Relaxed structures: Ge8S3SeTe4

In Ge8S3SeTe4, one Ge atom in 16 (site 2 of 8) was replaced by B, Al or Ga. All runs used one cell of 32 atoms, in which the atoms and the lattice relaxed.

B substituting for Ge (site 2 of 8) in Ge8S3SeTe4 (P1), 1 in 16, spin-polarized, relaxed in PBEsol:
32
Lattice="0.0146 -7.9113 -0.0022 8.7755 1.9614 0.2266 1.3185 -1.9776 10.7806" pbc="T T T"
Te 2.843 -4.002 0.402
Te 2.853 0.026 0.393
Ge 5.787 -3.945 1.358
Ge 5.748 -0.023 1.373
Se 8.336 -3.968 1.855
Se 8.343 -0.009 1.863
Ge 2.52 -1.985 2.572
Te 5.072 -5.936 3.279
Te 5.191 -1.987 3.26
B 2.849 -5.933 3.478
Ge 8.045 -5.899 4.221
Ge 8.059 -2.048 4.178
Te 2.054 -7.786 4.446
Te 2.056 -4.084 4.451
Ge 4.816 -7.931 5.675
Ge 4.777 -3.955 5.697
Te 7.581 -3.958 6.13
Te 7.635 -0.022 6.08
Ge 1.875 -5.938 6.922
Ge 1.887 -1.971 6.936
S 4.295 -5.951 7.157
S 4.304 -1.967 7.18
S 1.428 -7.944 8.512
Ge 7.802 -5.966 8.513
S 1.427 -3.913 8.511
Ge 7.806 -1.983 8.529
Ge 4.991 -7.911 9.375
Ge 4.945 -3.976 9.443
S 7.42 -7.922 10.089
S 7.407 -3.975 10.123
Ge 1.319 -5.937 10.722
Ge 1.317 -1.977 10.71

Al substituting for Ge (site 2 of 8) in Ge8S3SeTe4 (P1), 1 in 16, relaxed in PBEsol:
32
Lattice="-0.0111 -7.9682 -0.0155 8.7712 2.0049 -0.0928 0.9151 -1.9684 10.5456" pbc="T T T"
Te 2.736 -4.024 0.379
Te 2.718 0.033 0.376
Ge 5.698 0.02 1.121
Ge 5.692 -3.981 1.153
Se 8.434 -3.977 1.625
Se 8.288 -0.002 1.58
Al 2.277 -5.97 2.494
Ge 2.37 -1.978 2.577
Te 5.034 -5.978 3.006
Te 5.105 -1.99 3.036
Ge 7.951 -5.946 3.786
Ge 7.992 -1.953 3.807
Te 1.911 -7.925 4.467
Te 1.932 -4.025 4.473
Ge 4.713 -7.922 5.422
Ge 4.746 -3.938 5.41
Te 7.549 -3.966 5.716
Te 7.548 0.025 5.725
Ge 1.734 -5.938 6.793
Ge 1.689 -1.966 6.795
S 4.302 -5.938 6.974
S 4.296 -1.983 6.982
Ge 7.401 -5.942 7.991
Ge 7.394 -1.961 8.004
S 1.084 -7.988 8.394
S 1.094 -3.963 8.414
Ge 4.355 -7.949 9.002
Ge 4.308 -3.947 9.024
S 6.773 -7.964 9.548
S 6.729 -3.967 9.541
Ge 9.62 -7.915 10.35
Ge 9.632 -3.929 10.379

Ga substituting for Ge (site 2 of 8) in Ge8S3SeTe4 (P1), 1 in 16, relaxed in PBEsol:
32
Lattice="0.005 -7.9338 -0.0082 8.8254 1.9782 0.1569 1.2393 -1.9727 10.7138" pbc="T T T"
Te 2.895 -3.991 0.336
Te 2.905 0.018 0.349
Ge 5.862 -3.984 1.368
Ge 5.849 0.01 1.365
Se 8.462 -3.978 1.82
Se 8.438 -0.006 1.825
Ga 2.466 -5.951 2.599
Ge 2.488 -1.979 2.678
Te 5.207 -5.953 3.22
Te 5.209 -1.991 3.233
Ge 8.04 -5.954 4.154
Ge 8.055 -1.974 4.188
Te 1.97 -7.929 4.54
Te 1.971 -3.973 4.542
Ge 4.733 -7.922 5.584
Ge 4.743 -3.95 5.595
Te 7.57 -3.968 6.063
Te 7.564 0.006 6.063
Ge 1.807 -1.972 6.836
Ge 1.823 -5.937 6.882
S 4.257 -5.942 7.089
S 4.248 -1.971 7.082
Ge 7.797 -5.944 8.429
Ge 7.794 -1.987 8.437
S 1.357 -7.914 8.501
S 1.355 -3.978 8.509
Ge 4.985 -7.928 9.276
Ge 4.932 -3.955 9.292
S 7.396 -7.929 10.039
S 7.34 -3.97 10.006
Ge 1.271 -5.938 10.631
Ge 1.263 -1.974 10.654
